Relaxed structures: TaNb2CN2

A uniaxial stress strained TaNb2CN2 along [010]. Positive strain is tensile. Indices refer to the conventional cell of the ordered crystal (Immm). The atoms and the rest of the lattice relaxed, so that the only stress is the imposed one.

TaNb2CN2 (Immm), relaxed in PBEsol (VASP):
{"group": "Immm", "cell": {"a": 3.118, "b": 4.398, "c": 9.35}, "sites": [["C", "2c", 0, 0, 0.5], ["N", "4i", 0, 0, 0.1648], ["Nb", "4j", 0, 0.5, 0.1608], ["Ta", "2b", 0, 0.5, 0.5]]}

TaNb2CN2 (Immm), +0.5% uniaxial strain along [010], relaxed in PBEsol (VASP):
{"group": "Immm", "cell": {"a": 3.116, "b": 4.42, "c": 9.343}, "sites": [["C", "2c", 0, 0, 0.5], ["N", "4i", 0, 0, 0.1647], ["Nb", "4j", 0, 0.5, 0.1611], ["Ta", "2b", 0, 0.5, 0.5]]}

TaNb2CN2 (Immm), +1% uniaxial strain along [010], relaxed in PBEsol (VASP):
{"group": "Immm", "cell": {"a": 3.113, "b": 4.442, "c": 9.337}, "sites": [["C", "2c", 0, 0, 0.5], ["N", "4i", 0, 0, 0.1647], ["Nb", "4j", 0, 0.5, 0.1612], ["Ta", "2b", 0, 0.5, 0.5]]}

TaNb2CN2 (Immm), +1.5% uniaxial strain along [010], relaxed in PBEsol (VASP):
{"group": "Immm", "cell": {"a": 3.111, "b": 4.464, "c": 9.331}, "sites": [["C", "2c", 0, 0, 0.5], ["N", "4i", 0, 0, 0.1646], ["Nb", "4j", 0, 0.5, 0.1613], ["Ta", "2b", 0, 0.5, 0.5]]}

TaNb2CN2 (Immm), +1.5% uniaxial strain along [010], other dimensions held, relaxed in PBEsol (VASP):
{"group": "Immm", "cell": {"a": 3.118, "b": 4.464, "c": 9.35}, "sites": [["C", "2c", 0, 0, 0.5], ["N", "4i", 0, 0, 0.1646], ["Nb", "4j", 0, 0.5, 0.161], ["Ta", "2b", 0, 0.5, 0.5]]}
